Cd2Cu2S3Se (Cm)

This crystal was modelled from Cd2Zn2S3Se (Cm; itself made from ZnS by substitution) by replacing Zn by Cu.

Method
Structure relaxed by PBEsol in the program VASP. Relaxed separately: the machine-learned potential SevenNet-l3i5.

Computing times, on virtual CPUs of a shared server
Method | k-points | One run
PBEsol (VASP) | 10×10×10 | 3 min on 12 CPUs
LAK (VASP) | 10×10×10 | 14 min on 16 CPUs
SevenNet-l3i5 | n/a | 2.4 s on 1 CPU
One run is the wall time to compute the 8-atom cell from scratch, at fixed geometry with those k-points, plus any analysis of its bands, orbitals and charges, which differs between methods.

The density of states is a broadened average over interpolated bands, and can be 20% or more from the value at the Fermi level itself. The formation energy's elemental references include the S8 molecule.

Structure
The crystal is monoclinic (Cm). Its primitive cell in fractional coordinates:
a, b, c = 3.857, 6.701, 7.639 Å; α, β, γ = 116.13°, 104.62°, 90°
S 0.919 0.2542 0.8379
S 0.1975 0.864 0.3951
S 0.4232 0.7558 0.8463
Cu 0.7481 0.0652 0.4962
Cu 0.2535 0.6025 0.507
Se 0.6992 0.3644 0.3984
Cd 0.5021 0.1714 0.0042
Cd 0.0074 0.6724 0.0148

Properties
Property | Method and value
Formation energy (eV/atom) | PBEsol gives −0.319, SevenNet-l3i5 gives −0.323
Volume per atom (Å³) | PBEsol gives 21.26, SevenNet-l3i5 gives 22.50
Bulk modulus (GPa) | SevenNet-l3i5 gives 57
Density of states at E_F (states/eV per atom) | PBEsol gives 0.51

It has no band gap in PBEsol, and the states at the Fermi level are mainly Cu d and S p.

Stability
At 0 K, SevenNet-l3i5 finds no imaginary vibration in a supercell of 32 atoms.